Relaxed structures: Sc2PBi

Films of Sc2PBi with (11-20) faces were cut to different thicknesses. Each has the bulk's composition, and bare surfaces. Indices refer to the conventional cell of the ordered crystal (R-3m). The in-plane lattice was held at the bulk's, and all atoms relaxed.

Sc2PBi (R-3m), relaxed in r2SCAN:
{"group": "R-3m", "cell": {"a": 3.929, "c": 20.258}, "sites": [["Bi", "3a", 0, 0, 0], ["P", "3b", 0, 0, 0.5], ["Sc", "6c", 0, 0, 0.2375]]}

Sc2PBi (R-3m), relaxed in r2SCAN+SOC:
{"group": "R-3m", "cell": {"a": 3.926, "c": 20.227}, "sites": [["Bi", "3a", 0, 0, 0], ["P", "3b", 0, 0, 0.5], ["Sc", "6c", 0, 0, 0.2372]]}

The (11-20) surface of Sc2PBi (R-3m), 3.8 Å film, relaxed in r2SCAN:
8
Lattice="7.1221 -0.1292 0 -2.0497 6.489 0 0 0 14.9" pbc="T T F"
Bi -1.025 3.245 5.944
P 3.561 -0.065 6.642
Sc 1.383 1.459 6.862
Sc 3.689 4.9 6.862
Sc 4.714 1.656 8.038
Sc 0.358 4.704 8.038
P 2.536 3.18 8.258
Bi 0 0 8.956

The (11-20) surface of Sc2PBi (R-3m), 3.8 Å film, relaxed in PBEsol:
8
Lattice="7.2841 0.0001 0 -1.9823 6.2759 0 0 0 14.9" pbc="T T F"
Bi -0.991 3.138 5.97
P 3.642 0 6.695
Sc 1.45 1.414 6.858
Sc 3.852 4.862 6.858
Sc 4.843 1.725 8.042
Sc 0.459 4.551 8.042
P 2.651 3.138 8.205
Bi 0 0 8.93

The (11-20) surface of Sc2PBi (R-3m), 3.8 Å film, relaxed in r2SCAN+SOC:
8
Lattice="7.1119 -0.1305 0 -2.048 6.4838 0 0 0 14.9" pbc="T T F"
Bi -1.024 3.242 5.942
P 3.556 -0.065 6.643
Sc 1.381 1.452 6.862
Sc 3.683 4.902 6.862
Sc 4.707 1.66 8.038
Sc 0.357 4.694 8.038
P 2.532 3.177 8.257
Bi 0 0 8.958

The (11-20) surface of Sc2PBi (R-3m), 5.7 Å film, relaxed in r2SCAN:
12
Lattice="7.1221 -0.1292 0 -2.0497 6.489 0 0 0 16.7999" pbc="T T F"
Bi -1.025 3.245 6.043
P 3.561 -0.065 6.507
Sc 1.545 1.593 6.586
Sc 3.528 4.767 6.586
Bi 0 0 8.4
Sc 4.643 1.484 8.4
P 2.536 3.18 8.4
Sc 0.429 4.876 8.4
Sc 1.545 1.593 10.214
Sc 3.528 4.767 10.214
P 3.561 -0.065 10.292
Bi -1.025 3.245 10.757

The (11-20) surface of Sc2PBi (R-3m), 5.7 Å film, relaxed in PBEsol:
12
Lattice="7.2841 0.0001 0 -1.9823 6.2759 0 0 0 16.7999" pbc="T T F"
Bi -0.991 3.138 6.148
P 3.642 0 6.516
Sc 1.598 1.586 6.624
Sc 3.704 4.69 6.624
Bi 0 0 8.4
Sc 4.71 1.492 8.4
P 2.651 3.138 8.4
Sc 0.592 4.784 8.4
Sc 1.598 1.586 10.176
Sc 3.704 4.69 10.176
P 3.642 0 10.284
Bi -0.991 3.138 10.652

The (11-20) surface of Sc2PBi (R-3m), 5.7 Å film, relaxed in r2SCAN+SOC:
12
Lattice="7.1119 -0.1305 0 -2.048 6.4838 0 0 0 16.7999" pbc="T T F"
Bi -1.024 3.242 6.057
P 3.556 -0.065 6.501
Sc 1.56 1.598 6.597
Sc 3.503 4.756 6.597
Bi 0 0 8.4
Sc 4.622 1.464 8.4
P 2.532 3.177 8.4
Sc 0.442 4.889 8.4
Sc 1.56 1.598 10.203
Sc 3.503 4.756 10.203
P 3.556 -0.065 10.299
Bi -1.024 3.242 10.743

The (11-20) surface of Sc2PBi (R-3m), 7.6 Å film, relaxed in r2SCAN:
16
Lattice="7.1221 -0.1292 0 -2.0497 6.489 0 0 0 18.6999" pbc="T T F"
Bi -1.025 3.245 6.041
P 3.561 -0.065 6.456
Sc 1.487 1.593 6.63
Sc 3.585 4.767 6.63
Sc 4.623 1.476 8.21
Sc 0.45 4.884 8.21
Bi 0 0 8.423
P 2.536 3.18 8.373
P 3.561 -0.065 10.327
Bi -1.025 3.245 10.277
Sc 1.475 1.639 10.49
Sc 3.598 4.721 10.49
Sc 4.61 1.523 12.07
Sc 0.462 4.837 12.07
P 2.536 3.18 12.244
Bi 0 0 12.659

The (11-20) surface of Sc2PBi (R-3m), 7.6 Å film, relaxed in PBEsol:
16
Lattice="7.2841 0.0001 0 -1.9823 6.2759 0 0 0 18.6999" pbc="T T F"
Bi -0.991 3.138 6.221
P 3.642 0 6.472
Sc 1.569 1.576 6.709
Sc 3.732 4.7 6.709
Sc 4.677 1.475 8.267
Sc 0.625 4.801 8.267
P 2.651 3.138 8.417
Bi 0 0 8.468
Bi -0.991 3.138 10.232
P 3.642 0 10.283
Sc 1.616 1.663 10.433
Sc 3.686 4.613 10.433
Sc 4.724 1.562 11.991
Sc 0.578 4.714 11.991
P 2.651 3.138 12.228
Bi 0 0 12.479

The (11-20) surface of Sc2PBi (R-3m), 7.6 Å film, relaxed in r2SCAN+SOC:
16
Lattice="7.1119 -0.1305 0 -2.048 6.4838 0 0 0 18.6999" pbc="T T F"
Bi -1.024 3.242 6.045
P 3.556 -0.065 6.453
Sc 1.501 1.59 6.635
Sc 3.563 4.763 6.635
Sc 4.608 1.468 8.225
Sc 0.456 4.885 8.225
Bi 0 0 8.42
P 2.532 3.177 8.387
P 3.556 -0.065 10.313
Bi -1.024 3.242 10.28
Sc 1.48 1.643 10.474
Sc 3.584 4.71 10.474
Sc 4.587 1.521 12.065
Sc 0.477 4.832 12.065
P 2.532 3.177 12.247
Bi 0 0 12.655

The (11-20) surface of Sc2PBi (R-3m), 9.5 Å film, relaxed in r2SCAN:
20
Lattice="7.1221 -0.1292 0 -2.0497 6.489 0 0 0 20.5998" pbc="T T F"
Bi -1.025 3.245 5.975
P 3.561 -0.065 6.419
Sc 1.509 1.576 6.556
Sc 3.564 4.784 6.556
Sc 4.616 1.462 8.269
P 2.536 3.18 8.318
Sc 0.456 4.898 8.269
Bi 0 0 8.369
P 3.561 -0.065 10.3
Sc 1.533 1.689 10.3
Bi -1.025 3.245 10.3
Sc 3.539 4.671 10.3
Bi 0 0 12.23
Sc 4.616 1.462 12.331
P 2.536 3.18 12.282
Sc 0.456 4.898 12.331
Sc 1.509 1.576 14.044
Sc 3.564 4.784 14.044
P 3.561 -0.065 14.181
Bi -1.025 3.245 14.625

The (11-20) surface of Sc2PBi (R-3m), 9.5 Å film, relaxed in PBEsol:
20
Lattice="7.2841 0.0001 0 -1.9823 6.2759 0 0 0 20.5998" pbc="T T F"
Bi -0.991 3.138 6.222
P 3.642 0 6.468
Sc 1.571 1.554 6.688
Sc 3.73 4.721 6.688
Sc 4.663 1.462 8.327
Sc 0.639 4.814 8.327
P 2.651 3.138 8.366
Bi 0 0 8.483
P 3.642 0 10.3
Sc 1.666 1.698 10.3
Bi -0.991 3.138 10.3
Sc 3.636 4.578 10.3
Bi 0 0 12.117
P 2.651 3.138 12.234
Sc 4.663 1.462 12.273
Sc 0.639 4.814 12.273
Sc 1.571 1.554 13.912
Sc 3.73 4.721 13.912
P 3.642 0 14.132
Bi -0.991 3.138 14.378

The (11-20) surface of Sc2PBi (R-3m), 9.5 Å film, relaxed in r2SCAN+SOC:
20
Lattice="7.1119 -0.1305 0 -2.048 6.4838 0 0 0 20.5998" pbc="T T F"
Bi -1.024 3.242 5.991
P 3.556 -0.065 6.422
Sc 1.524 1.574 6.575
Sc 3.539 4.78 6.575
Sc 4.597 1.452 8.284
P 2.532 3.177 8.331
Sc 0.466 4.901 8.284
Bi 0 0 8.371
P 3.556 -0.065 10.3
Sc 1.541 1.686 10.3
Bi -1.024 3.242 10.3
Sc 3.523 4.668 10.3
Bi 0 0 12.229
Sc 4.597 1.452 12.316
P 2.532 3.177 12.269
Sc 0.466 4.901 12.316
Sc 1.524 1.574 14.025
Sc 3.539 4.78 14.025
P 3.556 -0.065 14.178
Bi -1.024 3.242 14.609
